Computed properties of CoCuHg8 (Cmmm)

The starting structure is that of NiHg4 (Im-3m), with Ni replaced by equal parts of Co and Cu in one ordered arrangement.

We optimised the atoms and lattice with plane-wave PBE in our DFT code, keeping the symmetry. For comparison we relaxed it with the machine-learned potential PET-OMat-S and r2SCAN (our DFT code).

Computing times, on virtual CPUs of a shared Intel Xeon (Granite Rapids) server
Method | k-points | One run
PBE (our DFT code) | 6×6×4 | 99 s on 2 CPUs
r2SCAN (our DFT code) | 6×6×4 | 64 s on 6 CPUs
PET-OMat-S | n/a | under 1 s on 1 CPU
One run is the wall time to compute the 10-atom cell from scratch, at fixed geometry with those k-points, plus any analysis of its bands, orbitals and charges, which differs between methods.

The density of states is a broadened average over interpolated bands, and can be 20% or more from the value at the Fermi level itself. The properties listed below are for a state with no moment on Co.

Orthorhombic, Cmmm (No. 65), with a = 6.196 Å, b = 8.827 Å, c = 8.760 Å
Co 2a (0, 0, 0)
Cu 2c (0, 1/2, 1/2)
Hg 4e (1/4, 1/4, 0), 8o (0.248, 0, 0.244), 4f (1/4, 1/4, 1/2)

At 0 K, PBE finds no imaginary vibration at the zone centre. In PBE it is unstable against its elements.

Property | PBE | PET-OMat-S | r2SCAN
Formation energy (eV/atom) | 0.085 | 0.096 | 0.098
Volume per atom (Å³) | 23.96 | 24.25 | 22.85
Bulk modulus (GPa) | n/a | 43 | n/a
Density of states within 0.4 eV of E_F (states/eV per atom) | 0.34 | n/a | 0.29

It has no band gap in PBE. Local-orbital PBEsol in the program SIESTA disagrees on the volume per atom, giving 20.76 Å³.